Computed properties of Y5Ti3N8 (R-3m)

Y5Ti3N8 was derived from Y5Zr3N8 (R-3m) by replacing Zr by Ti.

We optimised the atoms and lattice with plane-wave r2SCAN in our DFT code, keeping the symmetry. For comparison we relaxed it with the hybrid HSE06 (our DFT code) and PBEsol (our DFT code).

Computing times, on virtual CPUs of a shared AMD EPYC server
Method | k-points | One run
r2SCAN (our DFT code) | 6×6×6 | 56 s on 1 CPU
r2SCAN (VASP) | 6×6×6 | not given
PBEsol (our DFT code) | 6×6×6 | 33 s on 1 CPU
r2SCAN+SOC (our DFT code) | 6×6×6 | 81 s on 2 CPUs
HSE06 (our DFT code) | 6×6×6 | 48 s on 8 CPUs
PBEsol+DMFT (w2dynamics) | 6×6×6 | not given
One run is the wall time to compute the 16-atom cell from scratch, at fixed geometry with those k-points, plus any analysis of its bands, orbitals and charges, which differs between methods. DMFT's k-points and times are for primitive cells, which can have fewer atoms, and one run covers its bands and all the iterations of its loop.

HSE06 tends to make a metal's bands too wide and its moments too large, so a GGA is often nearer to measurement. The density of states is a broadened average over interpolated bands, and can be 20% or more from the value at the Fermi level itself.

The crystal is trigonal (R-3m). Its primitive cell in extended XYZ format, in Å:
16
Lattice="3.2704 1.8882 5.3756 -3.2704 1.8882 5.3756 0 -3.7763 5.3756" pbc="T T T"
N 0 0 4.186
N 0 0 11.941
N 1.56 -0.901 9.531
N -1.56 0.901 6.596
N 0 1.802 9.531
N 0 -1.802 6.596
N -1.56 -0.901 9.531
N 1.56 0.901 6.596
Y 0 0 0
Y 0 0 8.063
Y 0 -1.888 2.688
Y 1.635 0.944 2.688
Y -1.635 0.944 2.688
Ti 0 1.888 5.376
Ti -1.635 -0.944 5.376
Ti 1.635 -0.944 5.376

Property | Method and value
Formation energy (eV/atom) | r2SCAN gives −1.824, HSE06 gives −1.691, PBEsol gives −1.755
Volume per atom (Å³) | r2SCAN gives 12.45, HSE06 gives 12.26, PBEsol gives 12.16
Bulk modulus (GPa) | PBEsol gives 208
Density of states within 0.4 eV of E_F (states/eV per atom) | r2SCAN gives 0.28, HSE06 gives 0.22, PBEsol gives 0.27
Shear modulus (GPa) | PBEsol gives 149
Debye temperature from elasticity (K) | PBEsol gives 715

It has no band gap in r2SCAN, and the states at the Fermi level are mainly Ti d and Y d. It has none in HSE06 either. Dynamical mean-field theory (PBEsol+DMFT in w2dynamics; U = 4.6 eV and J = 0.57 eV on Ti d; a static U of 6 eV on N p) describes the paramagnet at 600 K. Such results depend on U and J, and some true Mott insulators stay metals. The paramagnet is a Fermi liquid. It has a mass enhancement of 1.1 and no large unscreened d moment.

At 0 K, PBEsol finds no imaginary vibration at the zone centre.